Relaxed structures: TiAl

In TiAl, one Ti atom in 20 (site 1 of 5) was replaced by Nb, Hf or Ta. All runs used one cell of 40 atoms, in which the atoms and the lattice relaxed.

TiAl (P3m1), relaxed in r2SCAN:
{"group": "P3m1", "cell": {"a": 2.915, "c": 22.566}, "sites": [["Al", "1b", "1/3", "2/3", 0.0514], ["Al", "1b", "1/3", "2/3", 0.2486], ["Al", "1b", "1/3", "2/3", 0.853], ["Al", "1c", "2/3", "1/3", 0.3465], ["Al", "1c", "2/3", "1/3", 0.9519], ["Ti", "1b", "1/3", "2/3", 0.4464], ["Ti", "1b", "1/3", "2/3", 0.6524], ["Ti", "1c", "2/3", "1/3", 0.15], ["Ti", "1c", "2/3", "1/3", 0.5468], ["Ti", "1c", "2/3", "1/3", 0.7531]]}

TiAl (P3m1), relaxed in PBEsol:
{"group": "P3m1", "cell": {"a": 2.901, "c": 22.44}, "sites": [["Al", "1b", "1/3", "2/3", 0.3483], ["Al", "1b", "1/3", "2/3", 0.9511], ["Al", "1c", "2/3", "1/3", 0.052], ["Al", "1c", "2/3", "1/3", 0.2489], ["Al", "1c", "2/3", "1/3", 0.8509], ["Ti", "1b", "1/3", "2/3", 0.1504], ["Ti", "1b", "1/3", "2/3", 0.5481], ["Ti", "1b", "1/3", "2/3", 0.7513], ["Ti", "1c", "2/3", "1/3", 0.4481], ["Ti", "1c", "2/3", "1/3", 0.6509]]}

TiAl (P3m1), relaxed in HSE06:
{"group": "P3m1", "cell": {"a": 2.925, "c": 22.462}, "sites": [["Al", "1b", "1/3", "2/3", 0.3469], ["Al", "1b", "1/3", "2/3", 0.9518], ["Al", "1c", "2/3", "1/3", 0.0526], ["Al", "1c", "2/3", "1/3", 0.2486], ["Al", "1c", "2/3", "1/3", 0.8521], ["Ti", "1b", "1/3", "2/3", 0.1505], ["Ti", "1b", "1/3", "2/3", 0.5456], ["Ti", "1b", "1/3", "2/3", 0.7517], ["Ti", "1c", "2/3", "1/3", 0.447], ["Ti", "1c", "2/3", "1/3", 0.6531]]}

TiAl (P3m1), relaxed in HSE12s:
{"group": "P3m1", "cell": {"a": 2.923, "c": 22.456}, "sites": [["Al", "1b", "1/3", "2/3", 0.0526], ["Al", "1b", "1/3", "2/3", 0.2485], ["Al", "1b", "1/3", "2/3", 0.8521], ["Al", "1c", "2/3", "1/3", 0.3468], ["Al", "1c", "2/3", "1/3", 0.9518], ["Ti", "1b", "1/3", "2/3", 0.447], ["Ti", "1b", "1/3", "2/3", 0.6531], ["Ti", "1c", "2/3", "1/3", 0.1505], ["Ti", "1c", "2/3", "1/3", 0.5457], ["Ti", "1c", "2/3", "1/3", 0.7518]]}

Nb substituting for Ti (site 1 of 5) in TiAl (P3m1), 1 in 20, relaxed in r2SCAN:
{"group": "P3m1", "cell": {"a": 5.82, "c": 22.649}, "sites": [["Al", "1a", 0, 0, 0.0471], ["Al", "1a", 0, 0, 0.6538], ["Al", "1c", "2/3", "1/3", 0.1464], ["Al", "1c", "2/3", "1/3", 0.7515], ["Al", "1c", "2/3", "1/3", 0.9484], ["Al", "3d", 0.1665, 0.333, 0.9481], ["Al", "3d", 0.1667, 0.3334, 0.146], ["Al", "3d", 0.1668, 0.3336, 0.7516], ["Al", "3d", 0.5001, 0.0002, 0.6538], ["Al", "3d", 0.5001, 0.0002, 0.0474], ["Nb", "1a", 0, 0, 0.2453], ["Ti", "1a", 0, 0, 0.453], ["Ti", "1a", 0, 0, 0.8497], ["Ti", "1c", "2/3", "1/3", 0.3479], ["Ti", "1c", "2/3", "1/3", 0.554], ["Ti", "3d", 0.0016, 0.5008, 0.2459], ["Ti", "3d", 0.1662, 0.3325, 0.3505], ["Ti", "3d", 0.1669, 0.3338, 0.5544], ["Ti", "3d", 0.5003, 0.0007, 0.4534], ["Ti", "3d", 0.5006, 0.0012, 0.85]]}

Nb substituting for Ti (site 1 of 5) in TiAl (P3m1), 1 in 20, relaxed in PBEsol:
{"group": "P3m1", "cell": {"a": 5.794, "c": 22.524}, "sites": [["Al", "1a", 0, 0, 0.0479], ["Al", "1a", 0, 0, 0.6521], ["Al", "1c", "2/3", "1/3", 0.1484], ["Al", "1c", "2/3", "1/3", 0.7512], ["Al", "1c", "2/3", "1/3", 0.9478], ["Al", "3d", 0.1665, 0.333, 0.9475], ["Al", "3d", 0.1668, 0.3335, 0.1481], ["Al", "3d", 0.1668, 0.3336, 0.7512], ["Al", "3d", 0.5, 0, 0.6521], ["Al", "3d", 0.5001, 0.0002, 0.0481], ["Nb", "1a", 0, 0, 0.2474], ["Ti", "1a", 0, 0, 0.4524], ["Ti", "1a", 0, 0, 0.8493], ["Ti", "1c", "2/3", "1/3", 0.3489], ["Ti", "1c", "2/3", "1/3", 0.5524], ["Ti", "3d", 0.0016, 0.5008, 0.2478], ["Ti", "3d", 0.1664, 0.3329, 0.3513], ["Ti", "3d", 0.1668, 0.3336, 0.5527], ["Ti", "3d", 0.5003, 0.0007, 0.8495], ["Ti", "3d", 0.5005, 0.001, 0.4524]]}

Nb substituting for Ti (site 1 of 5) in TiAl (P3m1), 1 in 20, relaxed in HSE06:
{"group": "P3m1", "cell": {"a": 5.843, "c": 22.541}, "sites": [["Al", "1a", 0, 0, 0.047], ["Al", "1a", 0, 0, 0.6532], ["Al", "1c", "2/3", "1/3", 0.1478], ["Al", "1c", "2/3", "1/3", 0.7505], ["Al", "1c", "2/3", "1/3", 0.9484], ["Al", "3d", 0.0004, 0.5002, 0.0477], ["Al", "3d", 0.0006, 0.5003, 0.6532], ["Al", "3d", 0.1663, 0.3326, 0.9465], ["Al", "3d", 0.1666, 0.3333, 0.1472], ["Al", "3d", 0.1667, 0.3335, 0.7517], ["Nb", "1a", 0, 0, 0.2453], ["Ti", "1a", 0, 0, 0.4525], ["Ti", "1a", 0, 0, 0.8489], ["Ti", "1c", "2/3", "1/3", 0.348], ["Ti", "1c", "2/3", "1/3", 0.5533], ["Ti", "3d", 0.0002, 0.5001, 0.455], ["Ti", "3d", 0.1649, 0.3298, 0.3494], ["Ti", "3d", 0.1666, 0.3332, 0.5535], ["Ti", "3d", 0.5005, 0.001, 0.2481], ["Ti", "3d", 0.5058, 0.0115, 0.8494]]}

Nb substituting for Ti (site 1 of 5) in TiAl (P3m1), 1 in 20, relaxed in HSE12s:
{"group": "P3m1", "cell": {"a": 5.839, "c": 22.532}, "sites": [["Al", "1a", 0, 0, 0.047], ["Al", "1a", 0, 0, 0.6533], ["Al", "1c", "2/3", "1/3", 0.1477], ["Al", "1c", "2/3", "1/3", 0.7508], ["Al", "1c", "2/3", "1/3", 0.9483], ["Al", "3d", 0.0003, 0.5001, 0.0476], ["Al", "3d", 0.0006, 0.5003, 0.6533], ["Al", "3d", 0.1663, 0.3325, 0.9467], ["Al", "3d", 0.1667, 0.3334, 0.7517], ["Al", "3d", 0.1668, 0.3336, 0.1471], ["Nb", "1a", 0, 0, 0.2452], ["Ti", "1a", 0, 0, 0.4523], ["Ti", "1a", 0, 0, 0.8491], ["Ti", "1c", "2/3", "1/3", 0.3481], ["Ti", "1c", "2/3", "1/3", 0.5534], ["Ti", "3d", 0.0004, 0.5002, 0.4549], ["Ti", "3d", 0.1649, 0.3298, 0.3494], ["Ti", "3d", 0.1666, 0.3332, 0.5536], ["Ti", "3d", 0.5006, 0.0012, 0.2479], ["Ti", "3d", 0.505, 0.01, 0.8495]]}

Hf substituting for Ti (site 1 of 5) in TiAl (P3m1), 1 in 20, relaxed in r2SCAN:
{"group": "P3m1", "cell": {"a": 5.846, "c": 22.627}, "sites": [["Al", "1a", 0, 0, 0.0471], ["Al", "1a", 0, 0, 0.6539], ["Al", "1c", "2/3", "1/3", 0.1476], ["Al", "1c", "2/3", "1/3", 0.7516], ["Al", "1c", "2/3", "1/3", 0.9477], ["Al", "3d", 0.1668, 0.3335, 0.7514], ["Al", "3d", 0.1668, 0.3335, 0.9479], ["Al", "3d", 0.1692, 0.3384, 0.1447], ["Al", "3d", 0.5002, 0.0004, 0.6538], ["Al", "3d", 0.5011, 0.0021, 0.0468], ["Hf", "1a", 0, 0, 0.2469], ["Ti", "1a", 0, 0, 0.4552], ["Ti", "1a", 0, 0, 0.8496], ["Ti", "1c", "2/3", "1/3", 0.3464], ["Ti", "1c", "2/3", "1/3", 0.5539], ["Ti", "3d", 0.0021, 0.501, 0.8497], ["Ti", "3d", 0.0095, 0.5047, 0.2466], ["Ti", "3d", 0.1669, 0.3338, 0.5545], ["Ti", "3d", 0.1689, 0.3378, 0.3508], ["Ti", "3d", 0.5006, 0.0012, 0.4539]]}

Hf substituting for Ti (site 1 of 5) in TiAl (P3m1), 1 in 20, relaxed in PBEsol:
{"group": "P3m1", "cell": {"a": 5.819, "c": 22.505}, "sites": [["Al", "1a", 0, 0, 0.0477], ["Al", "1a", 0, 0, 0.6522], ["Al", "1c", "2/3", "1/3", 0.1497], ["Al", "1c", "2/3", "1/3", 0.7513], ["Al", "1c", "2/3", "1/3", 0.947], ["Al", "3d", 0.1667, 0.3334, 0.751], ["Al", "3d", 0.1668, 0.3336, 0.9472], ["Al", "3d", 0.1692, 0.3383, 0.1465], ["Al", "3d", 0.5001, 0.0002, 0.6522], ["Al", "3d", 0.5012, 0.0024, 0.0475], ["Hf", "1a", 0, 0, 0.2484], ["Ti", "1a", 0, 0, 0.454], ["Ti", "1a", 0, 0, 0.8491], ["Ti", "1c", "2/3", "1/3", 0.348], ["Ti", "1c", "2/3", "1/3", 0.5525], ["Ti", "3d", 0.0018, 0.5009, 0.8492], ["Ti", "3d", 0.0092, 0.5046, 0.2485], ["Ti", "3d", 0.1668, 0.3336, 0.5529], ["Ti", "3d", 0.1688, 0.3376, 0.352], ["Ti", "3d", 0.5007, 0.0014, 0.453]]}

Hf substituting for Ti (site 1 of 5) in TiAl (P3m1), 1 in 20, relaxed in HSE06:
{"group": "P3m1", "cell": {"a": 5.87, "c": 22.531}, "sites": [["Al", "1a", 0, 0, 0.0477], ["Al", "1a", 0, 0, 0.6534], ["Al", "1c", "2/3", "1/3", 0.1491], ["Al", "1c", "2/3", "1/3", 0.7526], ["Al", "1c", "2/3", "1/3", 0.9453], ["Al", "3d", 0.1667, 0.3333, 0.751], ["Al", "3d", 0.1667, 0.3335, 0.9471], ["Al", "3d", 0.1701, 0.3402, 0.1454], ["Al", "3d", 0.5005, 0.0011, 0.6534], ["Al", "3d", 0.5018, 0.0036, 0.0468], ["Hf", "1a", 0, 0, 0.2479], ["Ti", "1a", 0, 0, 0.4562], ["Ti", "1a", 0, 0, 0.8491], ["Ti", "1c", "2/3", "1/3", 0.3455], ["Ti", "1c", "2/3", "1/3", 0.5532], ["Ti", "3d", 0.012, 0.506, 0.2482], ["Ti", "3d", 0.0136, 0.5068, 0.8491], ["Ti", "3d", 0.1667, 0.3334, 0.5539], ["Ti", "3d", 0.1693, 0.3386, 0.3499], ["Ti", "3d", 0.5003, 0.0007, 0.4553]]}

Hf substituting for Ti (site 1 of 5) in TiAl (P3m1), 1 in 20, relaxed in HSE12s:
{"group": "P3m1", "cell": {"a": 5.867, "c": 22.52}, "sites": [["Al", "1a", 0, 0, 0.0476], ["Al", "1a", 0, 0, 0.6535], ["Al", "1c", "2/3", "1/3", 0.149], ["Al", "1c", "2/3", "1/3", 0.7525], ["Al", "1c", "2/3", "1/3", 0.9454], ["Al", "3d", 0.1667, 0.3334, 0.7512], ["Al", "3d", 0.1668, 0.3337, 0.947], ["Al", "3d", 0.1703, 0.3405, 0.1453], ["Al", "3d", 0.5005, 0.0009, 0.6535], ["Al", "3d", 0.5018, 0.0035, 0.0467], ["Hf", "1a", 0, 0, 0.2478], ["Ti", "1a", 0, 0, 0.4562], ["Ti", "1a", 0, 0, 0.8492], ["Ti", "1c", "2/3", "1/3", 0.3458], ["Ti", "1c", "2/3", "1/3", 0.5533], ["Ti", "3d", 0.0116, 0.5058, 0.2481], ["Ti", "3d", 0.0118, 0.5059, 0.8491], ["Ti", "3d", 0.1667, 0.3334, 0.5539], ["Ti", "3d", 0.1693, 0.3387, 0.3499], ["Ti", "3d", 0.5004, 0.0008, 0.4553]]}

Ta substituting for Ti (site 1 of 5) in TiAl (P3m1), 1 in 20, relaxed in r2SCAN:
{"group": "P3m1", "cell": {"a": 5.821, "c": 22.633}, "sites": [["Al", "1a", 0, 0, 0.0473], ["Al", "1a", 0, 0, 0.6537], ["Al", "1c", "2/3", "1/3", 0.1463], ["Al", "1c", "2/3", "1/3", 0.7515], ["Al", "1c", "2/3", "1/3", 0.9485], ["Al", "3d", 0.0001, 0.5, 0.0476], ["Al", "3d", 0.1665, 0.3331, 0.9482], ["Al", "3d", 0.1665, 0.3331, 0.1463], ["Al", "3d", 0.1668, 0.3335, 0.7515], ["Al", "3d", 0.5001, 0.0002, 0.6537], ["Ta", "1a", 0, 0, 0.2461], ["Ti", "1a", 0, 0, 0.4534], ["Ti", "1a", 0, 0, 0.8498], ["Ti", "1c", "2/3", "1/3", 0.3479], ["Ti", "1c", "2/3", "1/3", 0.5538], ["Ti", "3d", 0.0004, 0.5002, 0.246], ["Ti", "3d", 0.1659, 0.3318, 0.3497], ["Ti", "3d", 0.167, 0.3341, 0.5542], ["Ti", "3d", 0.5002, 0.0004, 0.4533], ["Ti", "3d", 0.5005, 0.001, 0.8499]]}

Ta substituting for Ti (site 1 of 5) in TiAl (P3m1), 1 in 20, relaxed in PBEsol:
{"group": "P3m1", "cell": {"a": 5.796, "c": 22.51}, "sites": [["Al", "1a", 0, 0, 0.0481], ["Al", "1a", 0, 0, 0.652], ["Al", "1c", "2/3", "1/3", 0.1485], ["Al", "1c", "2/3", "1/3", 0.7511], ["Al", "1c", "2/3", "1/3", 0.9478], ["Al", "3d", 0.1665, 0.3331, 0.9476], ["Al", "3d", 0.1668, 0.3335, 0.7511], ["Al", "3d", 0.1668, 0.3336, 0.1483], ["Al", "3d", 0.5, 0.0001, 0.0483], ["Al", "3d", 0.5, 0.0001, 0.652], ["Ta", "1a", 0, 0, 0.2481], ["Ti", "1a", 0, 0, 0.4526], ["Ti", "1a", 0, 0, 0.8493], ["Ti", "1c", "2/3", "1/3", 0.3491], ["Ti", "1c", "2/3", "1/3", 0.5523], ["Ti", "3d", 0.0008, 0.5004, 0.2479], ["Ti", "3d", 0.1661, 0.3322, 0.3508], ["Ti", "3d", 0.1669, 0.3338, 0.5526], ["Ti", "3d", 0.5003, 0.0005, 0.8495], ["Ti", "3d", 0.5004, 0.0007, 0.4522]]}

Ta substituting for Ti (site 1 of 5) in TiAl (P3m1), 1 in 20, relaxed in HSE06:
{"group": "P3m1", "cell": {"a": 5.846, "c": 22.523}, "sites": [["Al", "1a", 0, 0, 0.0473], ["Al", "1a", 0, 0, 0.6531], ["Al", "1c", "2/3", "1/3", 0.1475], ["Al", "1c", "2/3", "1/3", 0.7505], ["Al", "1c", "2/3", "1/3", 0.9484], ["Al", "3d", 0.0006, 0.5003, 0.6531], ["Al", "3d", 0.0007, 0.5004, 0.0479], ["Al", "3d", 0.1663, 0.3327, 0.9467], ["Al", "3d", 0.1666, 0.3333, 0.1475], ["Al", "3d", 0.1666, 0.3333, 0.7516], ["Ta", "1a", 0, 0, 0.2467], ["Ti", "1a", 0, 0, 0.4533], ["Ti", "1a", 0, 0, 0.8491], ["Ti", "1c", "2/3", "1/3", 0.348], ["Ti", "1c", "2/3", "1/3", 0.5532], ["Ti", "3d", 0.1649, 0.3297, 0.3487], ["Ti", "3d", 0.1669, 0.3337, 0.5533], ["Ti", "3d", 0.5, 0.0001, 0.4548], ["Ti", "3d", 0.5012, 0.0025, 0.248], ["Ti", "3d", 0.5057, 0.0114, 0.8493]]}

Ta substituting for Ti (site 1 of 5) in TiAl (P3m1), 1 in 20, relaxed in HSE12s:
{"group": "P3m1", "cell": {"a": 5.842, "c": 22.516}, "sites": [["Al", "1a", 0, 0, 0.0473], ["Al", "1a", 0, 0, 0.6532], ["Al", "1c", "2/3", "1/3", 0.1474], ["Al", "1c", "2/3", "1/3", 0.7507], ["Al", "1c", "2/3", "1/3", 0.9483], ["Al", "3d", 0.0006, 0.5003, 0.0478], ["Al", "3d", 0.0006, 0.5003, 0.6532], ["Al", "3d", 0.1663, 0.3326, 0.9468], ["Al", "3d", 0.1666, 0.3332, 0.7517], ["Al", "3d", 0.1668, 0.3335, 0.1474], ["Ta", "1a", 0, 0, 0.2465], ["Ti", "1a", 0, 0, 0.4532], ["Ti", "1a", 0, 0, 0.8492], ["Ti", "1c", "2/3", "1/3", 0.3481], ["Ti", "1c", "2/3", "1/3", 0.5533], ["Ti", "3d", 0.0001, 0.5001, 0.4547], ["Ti", "3d", 0.1649, 0.3298, 0.3487], ["Ti", "3d", 0.1668, 0.3337, 0.5534], ["Ti", "3d", 0.5013, 0.0026, 0.2478], ["Ti", "3d", 0.5052, 0.0104, 0.8494]]}
